Relaxed structures: Ti3O

In Ti3O, every O atom was replaced by C or N. Each began in the structure of Ti3O, and the atoms and the lattice relaxed within its symmetry.

Ti3O (Cmmm), relaxed in r2SCAN (our DFT code):
{"group": "Cmmm", "cell": {"a": 4.446, "b": 8.256, "c": 2.909}, "sites": [["O", "2b", 0, 0.5, 0], ["Ti", "2a", 0, 0, 0], ["Ti", "4j", 0, 0.3268, 0.5]]}

Ti3O (Cmmm), relaxed in PBEsol (our DFT code):
{"group": "Cmmm", "cell": {"a": 4.386, "b": 8.215, "c": 2.894}, "sites": [["O", "2b", 0, 0.5, 0], ["Ti", "2a", 0, 0, 0], ["Ti", "4j", 0, 0.3271, 0.5]]}

Ti3O (Cmmm), relaxed in optPBE-vdW (VASP):
{"group": "Cmmm", "cell": {"a": 4.462, "b": 8.317, "c": 2.929}, "sites": [["O", "2b", 0, 0.5, 0], ["Ti", "2a", 0, 0, 0], ["Ti", "4j", 0, 0.3255, 0.5]]}

Ti3O (Cmmm), relaxed in r2SCAN+D3(BJ)-ATM (our DFT code):
{"group": "Cmmm", "cell": {"a": 4.425, "b": 8.231, "c": 2.899}, "sites": [["O", "2b", 0, 0.5, 0], ["Ti", "2a", 0, 0, 0], ["Ti", "4j", 0, 0.3263, 0.5]]}

Ti3O (Cmmm), relaxed in HSEsol (our DFT code):
{"group": "Cmmm", "cell": {"a": 4.409, "b": 8.125, "c": 2.874}, "sites": [["O", "2b", 0, 0.5, 0], ["Ti", "2a", 0, 0, 0], ["Ti", "4j", 0, 0.3273, 0.5]]}

Ti3O (Cmmm), relaxed in HSE06 (our DFT code):
{"group": "Cmmm", "cell": {"a": 4.465, "b": 8.176, "c": 2.895}, "sites": [["O", "2b", 0, 0.5, 0], ["Ti", "2a", 0, 0, 0], ["Ti", "4j", 0, 0.3272, 0.5]]}

Ti3C (Cmmm), relaxed in r2SCAN (our DFT code):
{"group": "Cmmm", "cell": {"a": 4.284, "b": 8.933, "c": 3.031}, "sites": [["C", "2b", 0, 0.5, 0], ["Ti", "2a", 0, 0, 0], ["Ti", "4j", 0, 0.3419, 0.5]]}

Ti3C (Cmmm), relaxed in PBEsol (our DFT code):
{"group": "Cmmm", "cell": {"a": 4.252, "b": 8.852, "c": 3.004}, "sites": [["C", "2b", 0, 0.5, 0], ["Ti", "2a", 0, 0, 0], ["Ti", "4j", 0, 0.341, 0.5]]}

Ti3C (Cmmm), relaxed in optPBE-vdW (VASP):
{"group": "Cmmm", "cell": {"a": 4.315, "b": 8.928, "c": 3.043}, "sites": [["C", "2b", 0, 0.5, 0], ["Ti", "2a", 0, 0, 0], ["Ti", "4j", 0, 0.3406, 0.5]]}

Ti3C (Cmmm), relaxed in r2SCAN+D3(BJ)-ATM (our DFT code):
{"group": "Cmmm", "cell": {"a": 4.274, "b": 8.877, "c": 3.018}, "sites": [["C", "2b", 0, 0.5, 0], ["Ti", "2a", 0, 0, 0], ["Ti", "4j", 0, 0.341, 0.5]]}

Ti3C (Cmmm), relaxed in HSE06 (our DFT code):
{"group": "Cmmm", "cell": {"a": 4.247, "b": 8.947, "c": 3.018}, "sites": [["C", "2b", 0, 0.5, 0], ["Ti", "2a", 0, 0, 0], ["Ti", "4j", 0, 0.3435, 0.5]]}

Ti3N (Cmmm), relaxed in PBEsol (our DFT code):
{"group": "Cmmm", "cell": {"a": 4.3, "b": 8.439, "c": 2.952}, "sites": [["N", "2b", 0, 0.5, 0], ["Ti", "2a", 0, 0, 0], ["Ti", "4j", 0, 0.3384, 0.5]]}

Ti3N (Cmmm), relaxed in optPBE-vdW (VASP):
{"group": "Cmmm", "cell": {"a": 4.372, "b": 8.514, "c": 2.986}, "sites": [["N", "2b", 0, 0.5, 0], ["Ti", "2a", 0, 0, 0], ["Ti", "4j", 0, 0.3371, 0.5]]}

Ti3N (Cmmm), relaxed in r2SCAN+D3(BJ)-ATM (our DFT code):
{"group": "Cmmm", "cell": {"a": 4.342, "b": 8.438, "c": 2.956}, "sites": [["N", "2b", 0, 0.5, 0], ["Ti", "2a", 0, 0, 0], ["Ti", "4j", 0, 0.3373, 0.5]]}

Ti3N (Cmmm), relaxed in HSEsol (our DFT code):
{"group": "Cmmm", "cell": {"a": 4.321, "b": 8.361, "c": 2.93}, "sites": [["N", "2b", 0, 0.5, 0], ["Ti", "2a", 0, 0, 0], ["Ti", "4j", 0, 0.3385, 0.5]]}

Ti3N (Cmmm), relaxed in HSE06 (our DFT code):
{"group": "Cmmm", "cell": {"a": 4.365, "b": 8.417, "c": 2.949}, "sites": [["N", "2b", 0, 0.5, 0], ["Ti", "2a", 0, 0, 0], ["Ti", "4j", 0, 0.3389, 0.5]]}

Ti3N (Cmmm), held on the lattice of Ti3O, relaxed in r2SCAN (our DFT code):
{"group": "Cmmm", "cell": {"a": 4.447, "b": 8.256, "c": 2.909}, "sites": [["N", "2b", 0, 0.5, 0], ["Ti", "2a", 0, 0, 0], ["Ti", "4j", 0, 0.3337, 0.5]]}

Ti3N (Cmmm), held on the lattice of Ti3O, relaxed in PBEsol (our DFT code):
{"group": "Cmmm", "cell": {"a": 4.386, "b": 8.214, "c": 2.894}, "sites": [["N", "2b", 0, 0.5, 0], ["Ti", "2a", 0, 0, 0], ["Ti", "4j", 0, 0.3335, 0.5]]}

Ti3N (Cmmm), held on the lattice of Ti3O, relaxed in optPBE-vdW (VASP):
{"group": "Cmmm", "cell": {"a": 4.462, "b": 8.317, "c": 2.929}, "sites": [["N", "2b", 0, 0.5, 0], ["Ti", "2a", 0, 0, 0], ["Ti", "4j", 0, 0.3329, 0.5]]}

Ti3N (Cmmm), held on the lattice of Ti3O, relaxed in r2SCAN+D3(BJ)-ATM (our DFT code):
{"group": "Cmmm", "cell": {"a": 4.424, "b": 8.231, "c": 2.899}, "sites": [["N", "2b", 0, 0.5, 0], ["Ti", "2a", 0, 0, 0], ["Ti", "4j", 0, 0.3331, 0.5]]}

Ti3N (Cmmm), held on the lattice of Ti3O, relaxed in HSE06 (our DFT code):
{"group": "Cmmm", "cell": {"a": 4.464, "b": 8.176, "c": 2.895}, "sites": [["N", "2b", 0, 0.5, 0], ["Ti", "2a", 0, 0, 0], ["Ti", "4j", 0, 0.3348, 0.5]]}
